Relaxed structures: CoAg2Cu3

Films of CoAg2Cu3 were cut with (10-10) or (11-20) faces. Each has the bulk's composition, and bare surfaces. The in-plane lattice was held at the bulk's, and all atoms relaxed.

CoAg2Cu3 (P-3m1), spin-polarized, relaxed in r2SCAN:
{"group": "P-3m1", "cell": {"a": 2.676, "c": 13.065}, "sites": [["Ag", "2d", "1/3", "2/3", 0.1728], ["Co", "1b", 0, 0, 0.5], ["Cu", "1a", 0, 0, 0], ["Cu", "2d", "1/3", "2/3", 0.6531]]}

The (10-10) surface of CoAg2Cu3 (P-3m1), 9.2 Å film, spin-polarized, relaxed in r2SCAN:
24
Lattice="2.6755 0 0 0 13.0653 0 0 0 21.4498" pbc="T T F"
Ag 0 2.012 6.324
Cu 0 8.255 6.937
Cu 1.338 12.993 7.448
Ag 0 10.733 7.706
Co 1.338 6.38 7.763
Cu 0 4.361 8.082
Ag 1.338 2.194 8.756
Cu 1.338 8.562 8.986
Cu 0 13.055 9.62
Co 0 6.494 9.7
Ag 1.338 10.84 10.239
Cu 1.338 4.453 10.28
Ag 0 2.225 11.211
Cu 0 8.613 11.169
Co 1.338 6.571 11.75
Cu 1.338 0.01 11.83
Cu 0 4.503 12.464
Ag 0 10.871 12.694
Cu 1.338 8.704 13.367
Ag 1.338 2.332 13.744
Co 0 6.686 13.687
Cu 0 0.073 14.001
Cu 1.338 4.81 14.513
Ag 1.338 11.053 15.126

The (11-20) surface of CoAg2Cu3 (P-3m1), 8.0 Å film, spin-polarized, relaxed in r2SCAN:
36
Lattice="13.0653 0 0 0 4.6342 0 0 0 19.6525" pbc="T T F"
Ag 10.834 0.72 6.237
Ag 2.231 3.914 6.237
Cu 0 2.317 6.701
Cu 4.568 0.783 6.794
Cu 8.497 3.851 6.794
Co 6.533 2.317 6.984
Ag 2.256 1.592 7.633
Ag 10.809 3.042 7.633
Cu 0 0 7.74
Cu 8.626 1.47 7.863
Cu 4.44 3.164 7.863
Co 6.533 0 8.038
Ag 10.874 0.709 9.107
Ag 2.191 3.925 9.107
Cu 4.452 0.877 9.246
Cu 0 2.317 9.195
Co 6.533 2.317 9.235
Cu 8.614 3.757 9.246
Co 6.533 0 10.418
Cu 8.614 1.44 10.406
Cu 4.452 3.194 10.406
Cu 0 0 10.458
Ag 2.191 1.608 10.545
Ag 10.874 3.026 10.545
Co 6.533 2.317 11.614
Cu 4.44 0.847 11.789
Cu 8.626 3.787 11.789
Cu 0 2.317 11.912
Ag 10.809 0.725 12.019
Ag 2.256 3.91 12.019
Co 6.533 0 12.669
Cu 8.497 1.534 12.858
Cu 4.568 3.1 12.858
Cu 0 0 12.951
Ag 2.231 1.597 13.415
Ag 10.834 3.037 13.415

The (11-20) surface of CoAg2Cu3 (P-3m1), 8.0 Å film, spin-polarized, relaxed in PBEsol:
36
Lattice="12.8401 0 0 0 4.609 0 0 0 19.6525" pbc="T T F"
Ag 10.637 0.705 6.273
Ag 2.203 3.904 6.273
Cu 0 2.304 6.672
Cu 4.497 0.802 6.788
Cu 8.343 3.807 6.788
Co 6.42 2.304 7.06
Cu 0 0 7.729
Ag 2.217 1.596 7.658
Ag 10.623 3.013 7.658
Cu 8.482 1.428 7.876
Cu 4.358 3.181 7.876
Co 6.42 0 8.021
Ag 10.69 0.692 9.117
Ag 2.15 3.917 9.117
Cu 4.382 0.887 9.232
Cu 0 2.304 9.175
Cu 8.458 3.722 9.232
Co 6.42 2.304 9.27
Co 6.42 0 10.382
Cu 8.458 1.417 10.421
Cu 4.382 3.192 10.421
Cu 0 0 10.477
Ag 2.15 1.612 10.536
Ag 10.69 2.997 10.536
Co 6.42 2.304 11.632
Cu 4.358 0.876 11.776
Cu 8.482 3.733 11.776
Cu 0 2.304 11.924
Ag 10.623 0.708 11.995
Ag 2.217 3.901 11.995
Co 6.42 0 12.592
Cu 8.343 1.502 12.864
Cu 4.497 3.107 12.864
Cu 0 0 12.981
Ag 2.203 1.6 13.38
Ag 10.637 3.009 13.38
